Relaxed structures: MgAu2Ga

Superlattices of MgAu2Ga and MgAu2Al were built with (0001) interfaces. Each has n planes of Ga and then n of Al, and n was varied. Each stands free: its atoms and lattice relaxed, so the two kinds of layer share one in-plane lattice. The two pure crystals are given unstrained, in the same structure.

Mg2Au4AlGa (P-3m1), 1 + 1 superlattice, relaxed in PBEsol (GPAW):
{"group": "P-3m1", "cell": {"a": 4.376, "c": 8.629}, "sites": [["Al", "1a", 0, 0, 0], ["Au", "2d", "1/3", "2/3", 0.0861], ["Au", "2d", "1/3", "2/3", 0.4091], ["Ga", "1b", 0, 0, 0.5], ["Mg", "2d", "1/3", "2/3", 0.7498]]}

Mg2Au4AlGa (P-6m2), 2 + 2 superlattice, relaxed in PBEsol (GPAW):
{"group": "P-6m2", "cell": {"a": 4.38, "c": 17.237}, "sites": [["Al", "2g", 0, 0, 0.1246], ["Au", "2h", "1/3", "2/3", 0.0814], ["Au", "2h", "1/3", "2/3", 0.4195], ["Au", "2i", "2/3", "1/3", 0.1675], ["Au", "2i", "2/3", "1/3", 0.3293], ["Ga", "2g", 0, 0, 0.3744], ["Mg", "1e", "2/3", "1/3", 0], ["Mg", "1f", "2/3", "1/3", 0.5], ["Mg", "2h", "1/3", "2/3", 0.2497]]}

MgAu2Al (P63/mmc), relaxed in r2SCAN (VASP):
{"group": "P6_3/mmc", "cell": {"a": 4.362, "c": 8.649}, "sites": [["Al", "2a", 0, 0, 0], ["Au", "4f", "1/3", "2/3", 0.0871], ["Mg", "2d", "1/3", "2/3", 0.75]]}

MgAu2Al (P63/mmc), relaxed in PBEsol (GPAW):
{"group": "P6_3/mmc", "cell": {"a": 4.367, "c": 8.615}, "sites": [["Al", "2a", 0, 0, 0], ["Au", "4f", "1/3", "2/3", 0.0872], ["Mg", "2d", "1/3", "2/3", 0.75]]}
